Relaxed structures: Ge2SSe

Sheets with different numbers of (001) layers were taken from layered Ge2SSe, stacked as in the bulk. Indices refer to the conventional cell of the ordered crystal (Pmc21). Each sheet stands free in vacuum, and its atoms and in-plane lattice relaxed.

Ge2SSe (Pmc21), relaxed in rev-vdW-DF2 (VASP):
{"group": "Pmc2_1", "cell": {"a": 3.786, "b": 4.352, "c": 10.776}, "sites": [["Ge", "2a", 0, 0.1114, 0.62], ["Ge", "2b", 0.5, 0.3478, 0.3733], ["S", "2b", 0.5, 0.2533, 0.1505], ["Se", "2a", 0, 0.2498, 0.8562]]}

Ge2SSe (Pmc21), relaxed in LDA (GPAW):
{"group": "Pmc2_1", "cell": {"a": 3.734, "b": 4.15, "c": 10.39}, "sites": [["Ge", "2a", 0, 0.1154, 0.6145], ["Ge", "2b", 0.5, 0.3399, 0.378], ["S", "2b", 0.5, 0.2593, 0.1487], ["Se", "2a", 0, 0.2455, 0.8588]]}

A sheet of Ge2SSe (Pmc21), 1 layer, relaxed in rev-vdW-DF2 (VASP):
4
Lattice="3.8314 0 0 0 4.2844 0 0 0 15.7301" pbc="T T F"
Ge 0 0.527 6.618
S 1.916 3.18 6.748
Se 0 1.024 9.121
Ge 1.916 2.809 9.119

A sheet of Ge2SSe (Pmc21), 1 layer, relaxed in LDA (GPAW):
4
Lattice="3.8156 0 0 0 3.9775 0 0 0 15.7301" pbc="T T F"
Ge 0 0.564 6.693
S 1.908 2.888 6.695
Ge 1.908 2.667 9.043
Se 0 0.88 9.175

A sheet of Ge2SSe (Pmc21), 2 layers, relaxed in rev-vdW-DF2 (VASP):
8
Lattice="3.795 0 0 0 4.351 0 0 0 21.1174" pbc="T T F"
Ge 0 0.523 6.55
S 1.898 3.273 6.822
Se 0 1.085 9.045
Ge 1.898 2.843 9.22
Ge 0 3.829 11.942
S 1.898 1.09 12.17
Ge 1.898 1.495 14.549
Se 0 3.266 14.463

A sheet of Ge2SSe (Pmc21), 2 layers, relaxed in LDA (GPAW):
8
Lattice="3.7804 0 0 0 4.0576 0 0 0 21.1174" pbc="T T F"
Ge 0 0.568 6.683
S 1.89 3.017 6.87
Se 0 0.977 9.154
Ge 1.89 2.721 9.249
Ge 0 3.499 11.911
S 1.89 1.047 12.062
Ge 1.89 1.317 14.413
Se 0 3.084 14.419

A sheet of Ge2SSe (Pmc21), 3 layers, relaxed in rev-vdW-DF2 (VASP):
12
Lattice="3.7917 0 0 0 4.3488 0 0 0 26.5048" pbc="T T F"
Ge 0 0.531 6.543
S 1.896 3.277 6.809
Se 0 1.089 9.041
Ge 1.896 2.852 9.209
Ge 0 3.835 11.905
S 1.896 1.074 12.212
Se 0 3.25 14.424
Ge 1.896 1.5 14.623
Ge 0 0.501 17.333
S 1.896 3.237 17.564
Se 0 1.065 19.858
Ge 1.896 2.837 19.946

A sheet of Ge2SSe (Pmc21), 3 layers, relaxed in LDA (GPAW):
12
Lattice="3.7598 0 0 0 4.094 0 0 0 26.5048" pbc="T T F"
Ge 0 0.573 6.766
S 1.88 3.064 6.976
Se 0 1.005 9.236
Ge 1.88 2.749 9.36
Ge 0 3.553 11.918
S 1.88 1.025 12.221
Se 0 3.073 14.418
Ge 1.88 1.351 14.615
Ge 0 0.513 17.187
S 1.88 3.004 17.358
Se 0 0.952 19.699
Ge 1.88 2.717 19.71
